Relaxed structures: GeSi3

In GeSi3, a fraction x of the Ge atoms was replaced by C. Every composition used one cell of 16 atoms with 4 of these sites, and the atoms and the lattice relaxed.

Ge3CSi12 (I-4m2), relaxed in PBEsol (GPAW):
{"group": "I-4m2", "cell": {"a": 7.569, "c": 10.691}, "sites": [["C", "2a", 0, 0, 0], ["Ge", "2b", 0, 0, 0.5], ["Ge", "4f", 0, 0.5, 0.0025], ["Si", "8h", 0.2486, 0.2514, 0.25], ["Si", "8i", 0, 0.2206, 0.1133], ["Si", "8i", 0, 0.2519, 0.6285]]}

GeCSi6 (P-42m), relaxed in PBEsol (GPAW):
{"group": "P-42m", "cell": {"a": 5.2, "c": 5.178}, "sites": [["C", "1d", 0.5, 0.5, 0], ["Ge", "1a", 0, 0, 0], ["Si", "2f", 0, 0.5, 0.5], ["Si", "4n", 0.2789, 0.2789, 0.2268]]}
